Relaxed structures: HfNbC2

In HfNbC2, one C atom in 18 was replaced by N or P. All runs used one cell of 36 atoms, in which the atoms and the lattice relaxed.

HfNbC2 (P3m1), relaxed in PBE (VASP):
{"group": "P3m1", "cell": {"a": 3.209, "c": 5.309}, "sites": [["C", "1a", 0, 0, 0.2601], ["C", "1a", 0, 0, 0.7402], ["Hf", "1b", "1/3", "2/3", 0.0005], ["Nb", "1c", "2/3", "1/3", 0.4991]]}

N substituting for C in HfNbC2 (P3m1), 1 in 18, relaxed in PBE (VASP):
{"group": "R3m", "cell": {"a": 9.591, "c": 16.005}, "sites": [["C", "3a", 0, 0, 0.0871], ["C", "3a", 0, 0, 0.2462], ["C", "3a", 0, 0, 0.419], ["C", "3a", 0, 0, 0.5806], ["C", "3a", 0, 0, 0.9143], ["C", "18c", 0.0001, 0.3357, 0.2466], ["C", "18c", 0.0003, 0.3326, 0.7533], ["Hf", "9b", 0.1102, 0.2205, 0.6659], ["Hf", "9b", 0.1106, 0.5553, 0.9994], ["Hf", "9b", 0.1107, 0.2214, 0.0008], ["N", "3a", 0, 0, 0.7515], ["Nb", "9b", 0.22, 0.11, 0.8352], ["Nb", "9b", 0.2202, 0.1101, 0.4992], ["Nb", "9b", 0.2214, 0.4429, 0.8335]]}

P substituting for C in HfNbC2 (P3m1), 1 in 18, relaxed in PBE (VASP):
{"group": "R3m", "cell": {"a": 9.728, "c": 15.991}, "sites": [["C", "3a", 0, 0, 0.0798], ["C", "3a", 0, 0, 0.2446], ["C", "3a", 0, 0, 0.4224], ["C", "3a", 0, 0, 0.5917], ["C", "3a", 0, 0, 0.8922], ["C", "18c", 0.0014, 0.3367, 0.9141], ["C", "18c", 0.0052, 0.334, 0.0856], ["Hf", "9b", 0.101, 0.5505, 0.3313], ["Hf", "9b", 0.1101, 0.2201, 0.3329], ["Hf", "9b", 0.1107, 0.5554, 0.6662], ["Nb", "9b", 0.2075, 0.4149, 0.5037], ["Nb", "9b", 0.2208, 0.1104, 0.4997], ["Nb", "9b", 0.2221, 0.4442, 0.8327], ["P", "3a", 0, 0, 0.7711]]}
